Relaxed structures: AgCd2AlTe4

In AgCd2AlTe4, one Te atom in 16 (next to 1 Ag, 1 Al and 2 Cd) was replaced by Br, I or Bi. All runs used one cell of 32 atoms, in which the atoms and the lattice relaxed.

AgCd2AlTe4 (Pmm2), relaxed in r2SCAN (our DFT code):
{"group": "Pmm2", "cell": {"a": 4.526, "b": 9.094, "c": 6.456}, "sites": [["Ag", "1c", 0.5, 0, 0.4842], ["Al", "1d", 0.5, 0.5, 0.523], ["Cd", "2g", 0, 0.2473, 0.9991], ["Te", "1a", 0, 0, 0.2442], ["Te", "1b", 0, 0.5, 0.2818], ["Te", "2h", 0.5, 0.257, 0.7343]]}

AgCd2AlTe4 (Pmm2), relaxed in PBEsol (our DFT code):
{"group": "Pmm2", "cell": {"a": 4.491, "b": 8.978, "c": 6.39}, "sites": [["Ag", "1c", 0.5, 0, 0.4835], ["Al", "1d", 0.5, 0.5, 0.5225], ["Cd", "2g", 0, 0.2476, 0.9989], ["Te", "1a", 0, 0, 0.2481], ["Te", "1b", 0, 0.5, 0.279], ["Te", "2h", 0.5, 0.2531, 0.7346]]}

AgCd2AlTe4 (Pmm2), relaxed in r2SCAN+D3(BJ)-ATM (our DFT code):
{"group": "Pmm2", "cell": {"a": 4.502, "b": 9.049, "c": 6.425}, "sites": [["Ag", "1c", 0.5, 0, 0.4855], ["Al", "1d", 0.5, 0.5, 0.5221], ["Cd", "2g", 0, 0.2474, 0.9991], ["Te", "1a", 0, 0, 0.2448], ["Te", "1b", 0, 0.5, 0.281], ["Te", "2h", 0.5, 0.2568, 0.7342]]}

AgCd2AlTe4 (Pmm2), relaxed in PBE+D4 (CP2K):
{"group": "Pmm2", "cell": {"a": 4.511, "b": 9.063, "c": 6.453}, "sites": [["Ag", "1c", 0.5, 0, 0.4838], ["Al", "1d", 0.5, 0.5, 0.5237], ["Cd", "2g", 0, 0.2498, 0.9994], ["Te", "1a", 0, 0, 0.2438], ["Te", "1b", 0, 0.5, 0.2834], ["Te", "2h", 0.5, 0.2554, 0.7332]]}

Br substituting for Te (next to 1 Ag, 1 Al and 2 Cd) in AgCd2AlTe4 (Pmm2), 1 in 16, relaxed in r2SCAN (our DFT code):
32
Lattice="0 9.127 6.32 0 -9.1417 6.3405 9.2977 -0.0074 6.3303" pbc="T T T"
Te 0.096 0.023 1.525
Ag 2.324 0.013 3.148
Te 2.324 -2.336 4.685
Te 2.324 2.335 4.73
Cd 0.016 -2.303 6.329
Cd 4.633 -2.303 6.329
Cd 4.669 2.194 6.345
Te 4.719 -0.06 7.947
Te 4.654 4.529 8.117
Te 0.017 -4.584 8.162
Te 4.632 -4.584 8.162
Ag 2.324 0.494 9.05
Ag 7.093 0.028 9.351
Al 2.324 4.621 9.549
Al 2.324 -4.656 9.597
Al 6.963 -4.606 9.57
Al 6.983 4.529 9.559
Te 7.021 -2.369 10.945
Te 6.926 6.765 10.935
Te 6.958 -6.794 11.004
Te 6.989 2.34 10.994
Te 2.324 2.451 11.008
Br 2.324 -2.728 11.06
Cd 9.278 -6.849 12.625
Cd 4.668 2.285 12.614
Cd 9.278 2.187 12.675
Cd 4.931 -2.3 12.792
Cd 9.016 6.834 12.782
Te 4.553 0.008 14.185
Te 9.228 -0.068 14.277
Te 9.293 4.522 14.447
Ag 6.853 0.021 15.681

Br substituting for Te (next to 1 Ag, 1 Al and 2 Cd) in AgCd2AlTe4 (Pmm2), 1 in 16, relaxed in PBEsol (our DFT code):
32
Lattice="0 9.009 6.2614 0 -9.0282 6.2886 9.2091 -0.0096 6.275" pbc="T T T"
Te 0.082 0.025 1.539
Ag 2.302 0.011 3.097
Te 2.302 -2.27 4.647
Te 2.302 2.267 4.686
Cd 0.009 -2.276 6.27
Cd 4.595 -2.276 6.27
Cd 4.622 2.167 6.287
Te 4.675 -0.061 7.894
Te 0.002 4.468 8.028
Te 4.602 4.468 8.028
Te 0.008 -4.524 8.076
Te 4.596 -4.524 8.076
Ag 2.302 0.492 8.961
Ag 7.013 0.012 9.277
Al 2.302 -4.601 9.517
Al 6.905 -4.552 9.488
Al 6.909 4.466 9.475
Al 2.302 4.56 9.474
Te 6.864 6.708 10.837
Te 6.891 -6.748 10.91
Te 6.949 -2.311 10.85
Te 6.923 2.271 10.896
Te 2.302 2.383 10.917
Br 2.302 -2.671 11.002
Cd 9.187 -6.766 12.52
Cd 4.626 2.252 12.507
Cd 9.192 2.158 12.562
Cd 8.968 6.745 12.644
Cd 4.846 -2.273 12.657
Te 4.523 0.006 14.089
Te 9.139 -0.07 14.169
Ag 6.801 0.002 15.552

Br substituting for Te (next to 1 Ag, 1 Al and 2 Cd) in AgCd2AlTe4 (Pmm2), 1 in 16, relaxed in r2SCAN+D3(BJ)-ATM (our DFT code):
32
Lattice="0 9.0792 6.279 0 -9.0868 6.2892 9.2601 -0.0038 6.2841" pbc="T T T"
Te 0.108 0.019 1.51
Ag 2.315 0.033 3.146
Te 2.315 -2.316 4.653
Te 2.315 2.341 4.71
Cd 0.01 -2.291 6.28
Cd 4.62 -2.291 6.28
Cd 4.652 2.178 6.309
Te 4.701 -0.067 7.905
Te 0.01 -4.554 8.101
Te 4.62 -4.554 8.101
Te 0.003 4.511 8.053
Te 4.627 4.511 8.053
Ag 2.315 0.456 9.019
Ag 7.079 0.031 9.281
Al 2.315 -4.611 9.516
Al 6.943 -4.575 9.492
Al 6.947 4.508 9.487
Al 2.315 4.601 9.481
Te 6.927 -6.755 10.921
Te 6.99 -2.347 10.861
Te 6.963 2.328 10.915
Te 2.315 2.439 10.933
Te 6.9 6.736 10.856
Br 2.315 -2.663 10.964
Cd 9.238 -6.8 12.528
Cd 4.652 2.283 12.523
Cd 9.238 2.174 12.593
Cd 4.879 -2.28 12.668
Cd 9.011 6.804 12.663
Te 4.522 0.012 14.079
Te 9.189 -0.071 14.189
Ag 6.812 0.027 15.565

Br substituting for Te (next to 1 Ag, 1 Al and 2 Cd) in AgCd2AlTe4 (Pmm2), 1 in 16, relaxed in PBE+D4 (CP2K):
32
Lattice="0 9.083 6.3225 0 -9.0765 6.3125 9.2799 0.0032 6.3175" pbc="T T T"
Te 0.148 0.023 1.513
Ag 2.32 0.06 3.21
Te 2.32 -2.31 4.683
Te 2.32 2.37 4.76
Cd 4.644 -2.307 6.31
Cd 4.673 2.189 6.358
Te 4.708 -0.075 7.955
Te 0.002 4.519 8.111
Te 4.637 4.519 8.111
Te 4.647 -4.551 8.153
Ag 2.32 0.359 9.151
Ag 7.114 0.055 9.281
Al 2.32 4.612 9.541
Al 2.32 -4.58 9.556
Al 6.968 -4.56 9.553
Al 6.952 4.52 9.558
Te 7.011 -2.307 10.891
Te 6.909 6.773 10.896
Te 6.941 -6.763 10.96
Br 2.32 -2.594 10.986
Te 6.979 2.317 10.965
Te 2.32 2.438 10.988
Cd 9.254 -6.765 12.584
Cd 9.276 -2.304 12.628
Cd 4.666 2.315 12.589
Cd 4.882 -2.266 12.708
Cd 9.247 2.192 12.676
Cd 9.038 6.814 12.713
Te 4.492 0.029 14.148
Te 9.212 -0.072 14.273
Te 9.273 -4.548 14.471
Ag 6.806 0.059 15.598

I substituting for Te (next to 1 Ag, 1 Al and 2 Cd) in AgCd2AlTe4 (Pmm2), 1 in 16, relaxed in r2SCAN (our DFT code):
32
Lattice="0 9.1251 6.3589 0 -9.1205 6.3523 9.308 0.0023 6.3556" pbc="T T T"
Te 0.066 0.025 1.567
Ag 2.327 0.005 3.144
Te 2.327 -2.34 4.704
Te 2.327 2.339 4.735
Cd 0.013 -2.287 6.346
Cd 4.641 -2.287 6.346
Cd 4.673 2.216 6.354
Te 4.71 -0.037 7.957
Te 4.692 -4.574 8.168
Te 0.012 4.529 8.166
Te 4.642 4.529 8.166
Ag 2.327 0.45 9.136
Ag 7.058 0.036 9.399
Al 2.327 -4.697 9.515
Al 6.998 -4.583 9.613
Al 6.964 4.539 9.617
Al 2.327 4.607 9.622
Te 6.971 -6.775 11.038
Te 7.026 -2.352 10.999
Te 6.991 2.348 11.042
Te 6.936 6.771 11.002
I 2.327 -2.492 11.075
Te 2.327 2.434 11.077
Cd 9.279 -6.838 12.674
Cd 9.29 2.218 12.709
Cd 4.683 2.284 12.678
Cd 4.929 -2.27 12.851
Cd 9.033 6.853 12.854
Te 4.588 0.03 14.278
Te 9.252 -0.035 14.312
Te 9.27 -4.572 14.524
Ag 6.904 0.038 15.754

I substituting for Te (next to 1 Ag, 1 Al and 2 Cd) in AgCd2AlTe4 (Pmm2), 1 in 16, relaxed in PBEsol (our DFT code):
32
Lattice="0 8.9957 6.3049 0 -8.9879 6.2937 9.2225 0.0039 6.2993" pbc="T T T"
Te 0.058 0.031 1.584
Ag 2.306 0.014 3.104
Te 2.306 -2.273 4.662
Te 2.306 2.285 4.695
Cd 0.007 -2.247 6.281
Cd 4.604 -2.247 6.281
Cd 4.628 2.192 6.297
Te 4.658 -0.033 7.907
Te 4.657 -4.499 8.076
Te 0.016 4.468 8.078
Te 4.596 4.468 8.078
Ag 2.306 0.351 9.12
Ag 6.979 0.026 9.311
Al 2.306 -4.616 9.421
Al 6.939 -4.515 9.529
Al 2.306 4.536 9.541
Al 6.894 4.476 9.535
Te 6.907 -6.715 10.938
Te 6.955 -2.28 10.901
Te 6.927 2.277 10.944
Te 6.879 6.712 10.906
I 2.306 -2.388 10.965
Te 2.306 2.355 10.981
Cd 9.194 -6.732 12.56
Cd 9.205 2.196 12.596
Cd 4.639 2.26 12.566
Cd 4.849 -2.224 12.715
Cd 8.984 6.767 12.72
Te 4.553 0.039 14.182
Te 9.175 -0.029 14.206
Te 9.177 -4.495 14.376
Ag 6.854 0.03 15.61

I substituting for Te (next to 1 Ag, 1 Al and 2 Cd) in AgCd2AlTe4 (Pmm2), 1 in 16, relaxed in r2SCAN+D3(BJ)-ATM (our DFT code):
32
Lattice="0 9.0759 6.3196 0 -9.0667 6.3064 9.2732 0.0046 6.313" pbc="T T T"
Te 0.075 0.024 1.558
Ag 2.318 0.017 3.142
Te 2.318 -2.324 4.676
Te 2.318 2.341 4.71
Cd 0.009 -2.274 6.302
Cd 4.627 -2.274 6.302
Cd 4.656 2.204 6.314
Te 4.692 -0.039 7.912
Te 4.683 -4.544 8.112
Te 0.018 4.507 8.108
Te 4.618 4.507 8.108
Ag 2.318 0.409 9.11
Ag 7.039 0.037 9.333
Al 2.318 -4.656 9.437
Al 6.979 -4.555 9.543
Al 6.93 4.517 9.549
Al 2.318 4.582 9.558
Te 7 -2.331 10.92
Te 6.91 6.741 10.927
Te 6.945 -6.738 10.962
I 2.318 -2.443 10.986
Te 6.965 2.333 10.969
Te 2.318 2.419 11.008
Cd 9.243 -6.791 12.588
Cd 9.254 2.208 12.627
Cd 4.667 2.28 12.594
Cd 4.895 -2.251 12.748
Cd 9.014 6.82 12.754
Te 4.562 0.033 14.184
Te 9.218 -0.034 14.225
Te 9.227 -4.539 14.425
Ag 6.871 0.042 15.646

I substituting for Te (next to 1 Ag, 1 Al and 2 Cd) in AgCd2AlTe4 (Pmm2), 1 in 16, relaxed in PBE+D4 (CP2K):
32
Lattice="0 9.0753 6.3582 0 -9.0593 6.3352 9.2905 0.008 6.3467" pbc="T T T"
Te 0.103 0.029 1.562
Ag 2.323 0.034 3.191
Te 2.323 -2.319 4.702
Te 2.323 2.361 4.746
Cd 4.648 -2.29 6.33
Cd 4.671 2.216 6.355
Te 4.69 -0.044 7.955
Te 4.701 -4.539 8.167
Te 0.015 4.508 8.166
Te 4.63 4.508 8.166
Ag 2.323 0.292 9.248
Ag 7.06 0.055 9.336
Al 2.323 -4.628 9.485
Al 6.998 -4.545 9.608
Al 6.938 4.522 9.619
Al 2.323 4.584 9.615
Te 6.958 -6.748 11.007
I 2.323 -2.394 11.03
Te 7.015 -2.296 10.953
Te 6.978 2.319 11.018
Te 6.921 6.771 10.965
Te 2.323 2.407 11.059
Cd 9.26 -6.76 12.647
Cd 9.288 -2.282 12.676
Cd 9.265 2.224 12.701
Cd 4.676 2.307 12.658
Cd 4.907 -2.249 12.802
Cd 9.028 6.818 12.814
Te 4.543 0.045 14.255
Te 9.245 -0.036 14.302
Te 9.235 -4.531 14.514
Ag 6.876 0.063 15.683

Bi substituting for Te (next to 1 Ag, 1 Al and 2 Cd) in AgCd2AlTe4 (Pmm2), 1 in 16, relaxed in r2SCAN (our DFT code):
32
Lattice="0 9.1111 6.5101 0 -9.1202 6.5229 8.9498 -0.0046 6.5165" pbc="T T T"
Ag 2.237 -0.004 3.105
Te 2.237 -2.319 4.79
Te 2.237 2.314 4.753
Cd 0.007 -2.306 6.544
Cd 4.468 -2.306 6.544
Cd 0.01 2.286 6.49
Cd 4.464 2.286 6.49
Cd 0.126 6.808 6.483
Te 4.512 0.011 8.067
Te 8.903 -0.042 8.11
Te 4.501 -4.596 8.351
Te 0.014 4.543 8.367
Te 4.46 4.543 8.367
Ag 2.237 0.205 9.571
Ag 6.694 -0.074 9.74
Al 6.725 -4.572 9.925
Al 6.7 4.544 9.919
Al 2.237 -4.52 9.987
Al 2.237 4.563 9.951
Bi 2.237 -2.139 11.162
Te 6.71 -6.794 11.29
Te 6.707 -2.387 11.343
Te 6.714 2.322 11.283
Te 6.717 6.729 11.336
Te 2.237 2.373 11.354
Cd 4.349 -2.312 13.006
Cd 8.912 -6.886 13.069
Cd 4.513 2.23 13.063
Te 4.522 -0.047 14.626
Te 8.913 0.007 14.583
Te 8.924 -4.601 14.867
Ag 6.73 -0.078 16.256

Bi substituting for Te (next to 1 Ag, 1 Al and 2 Cd) in AgCd2AlTe4 (Pmm2), 1 in 16, relaxed in PBEsol (our DFT code):
32
Lattice="0 9.0042 6.4386 0 -9.0093 6.4457 8.8842 -0.0025 6.4421" pbc="T T T"
Ag 2.221 0 3.077
Te 2.221 -2.251 4.735
Te 2.221 2.253 4.702
Cd 0.011 2.254 6.42
Cd 4.431 2.254 6.42
Cd 0.113 6.723 6.41
Cd 0.01 -2.282 6.469
Cd 4.432 -2.282 6.469
Te 4.486 0.006 8.001
Te 8.846 -0.046 8.036
Te 4.46 -4.544 8.238
Te 0.014 4.491 8.249
Te 4.428 4.491 8.249
Ag 2.221 0.239 9.441
Ag 6.656 -0.064 9.627
Al 6.673 -4.514 9.807
Al 2.221 4.519 9.835
Al 6.653 4.493 9.804
Al 2.221 -4.458 9.88
Bi 2.221 -2.068 11.032
Te 6.658 -6.744 11.16
Te 6.66 -2.321 11.215
Te 2.221 2.323 11.227
Te 6.668 2.263 11.156
Te 6.667 6.685 11.211
Cd 8.844 -6.804 12.915
Cd 4.329 -2.286 12.856
Cd 4.483 2.203 12.912
Te 8.84 0.004 14.443
Te 4.481 -0.048 14.478
Te 8.866 -4.547 14.681
Ag 6.671 -0.066 16.069

Bi substituting for Te (next to 1 Ag, 1 Al and 2 Cd) in AgCd2AlTe4 (Pmm2), 1 in 16, relaxed in r2SCAN+D3(BJ)-ATM (our DFT code):
32
Lattice="0 9.0647 6.4814 0 -9.0734 6.4936 8.9019 -0.0043 6.4875" pbc="T T T"
Ag 2.225 0.003 3.093
Te 2.225 2.301 4.73
Te 2.225 -2.297 4.766
Cd 0.011 -2.299 6.518
Cd 4.44 -2.299 6.518
Cd 0.01 2.278 6.463
Cd 4.441 2.278 6.463
Cd 0.132 6.767 6.452
Te 4.494 0.011 8.032
Te 8.852 -0.048 8.075
Te 4.474 -4.576 8.311
Te 0.015 4.521 8.326
Te 4.436 4.521 8.326
Ag 2.225 0.228 9.519
Ag 6.66 -0.078 9.71
Al 2.225 -4.494 9.939
Al 6.688 -4.547 9.877
Al 2.225 4.544 9.905
Al 6.665 4.522 9.871
Bi 2.225 -2.116 11.098
Te 6.674 -6.762 11.236
Te 6.679 2.307 11.23
Te 6.67 -2.376 11.298
Te 2.225 2.364 11.308
Te 6.682 6.693 11.292
Cd 4.319 -2.307 12.946
Cd 8.861 -6.854 13.012
Cd 4.492 2.215 13.006
Te 8.859 0.007 14.52
Te 4.501 -0.053 14.562
Te 8.879 -4.58 14.798
Ag 6.693 -0.082 16.198

Bi substituting for Te (next to 1 Ag, 1 Al and 2 Cd) in AgCd2AlTe4 (Pmm2), 1 in 16, relaxed in PBE+D4 (CP2K):
32
Lattice="0 9.084 6.5075 0 -9.0906 6.5167 8.9015 -0.0033 6.5121" pbc="T T T"
Ag 2.225 0.063 3.083
Te 2.225 -2.255 4.752
Te 2.225 2.317 4.761
Cd 0.038 -2.334 6.55
Cd 4.413 -2.334 6.55
Cd 4.46 2.299 6.492
Cd 0.198 6.747 6.46
Te 8.842 -0.071 8.092
Te 4.519 0.005 8.055
Te 4.469 -4.594 8.362
Te 0.024 4.533 8.369
Te 4.427 4.533 8.369
Ag 2.225 0.376 9.493
Ag 6.669 -0.134 9.77
Al 6.692 -4.557 9.92
Al 6.66 4.53 9.915
Al 2.225 -4.48 10.007
Al 2.225 4.567 9.965
Bi 2.225 -2.039 11.05
Te 6.673 -6.803 11.245
Te 6.68 2.284 11.24
Te 6.662 -2.405 11.377
Te 2.225 2.395 11.391
Te 6.691 6.683 11.372
Cd 4.253 -2.343 12.977
Cd 8.892 2.296 13.004
Cd 8.825 -6.86 13.074
Cd 4.527 2.227 13.07
Te 4.51 -0.074 14.604
Te 8.834 0.001 14.567
Te 8.883 -4.597 14.874
Ag 6.683 -0.137 16.282
